Relaxed structures: Ga2GeBi

One point defect at a time was put into Ga2GeBi: Ge vacancy; Ar interstitial. The perfect cell has 32 atoms. Its lattice was held, and the atoms relaxed.

Ga2GeBi (I-42d), relaxed in PBEsol:
{"group": "I-42d", "cell": {"a": 5.996, "c": 11.976}, "sites": [["Bi", "4b", 0, 0, 0.5], ["Ga", "8d", 0.2078, 0.25, 0.125], ["Ge", "4a", 0, 0, 0]]}

A neutral Ge vacancy in Ga2GeBi (I-42d), 32-atom cell, relaxed in PBEsol:
{"group": "I-4", "cell": {"a": 8.48, "c": 23.951}, "sites": [["Bi", "4e", 0, 0, 0.2588], ["Bi", "4f", 0, 0.5, 0.5084], ["Bi", "8g", 0.2375, 0.2544, 0.3692], ["Ga", "8g", 0.0175, 0.7377, 0.8102], ["Ga", "8g", 0.0176, 0.2361, 0.061], ["Ga", "8g", 0.0212, 0.6721, 0.2966], ["Ga", "8g", 0.0301, 0.2167, 0.57], ["Ge", "2a", 0, 0, 0], ["Ge", "2b", 0, 0, 0.5], ["Ge", "2d", 0, 0.5, 0.75], ["Ge", "8g", 0.2321, 0.2594, 0.1321]]}

A neutral Ar interstitial in Ga2GeBi (I-42d), 32-atom cell, relaxed in PBEsol:
33
Lattice="-5.9962 -5.9962 0 -5.9962 5.9962 0 0 -5.9962 -11.9756" pbc="T T T"
Bi -8.708 -9.006 -11.795
Bi -9.214 -3.39 -11.77
Ga -2.698 -5.864 -11.54
Ga -4.932 -7.487 -10.762
Ga -4.721 -1.616 -10.579
Ga -7.079 -4.47 -10.295
Ar -0.349 -4.725 -9.711
Bi -9.055 -5.896 -9.055
Ge -5.967 -2.836 -8.874
Bi -3.207 -6.144 -8.668
Ge -5.275 -8.055 -8.377
Ga -7.48 -7.398 -7.425
Ga -4.372 -3.955 -7.43
Ga -10.171 -4.054 -7.328
Ga -7.32 -1.613 -7.251
Ge -2.802 -2.816 -5.959
Bi -5.744 -5.818 -5.915
Bi -5.978 0.41 -5.932
Ge -8.68 -2.97 -5.743
Ga -4.286 -1.338 -4.677
Ga -9.934 -1.303 -4.489
Ga -7.61 -4.552 -4.26
Ga -7.697 1.786 -4.251
Bi -5.827 -2.904 -3.036
Ge -3.192 0.1 -3.021
Ge -8.887 0.173 -2.863
Bi -5.829 3.44 -2.844
Ga -2.2 -1.649 -1.624
Ga -4.723 -4.89 -1.536
Ga -7.405 -1.253 -1.526
Ga -4.423 1.551 -1.474
Ge -6.098 5.359 -0.467
Ge -6.009 0.246 -0.115
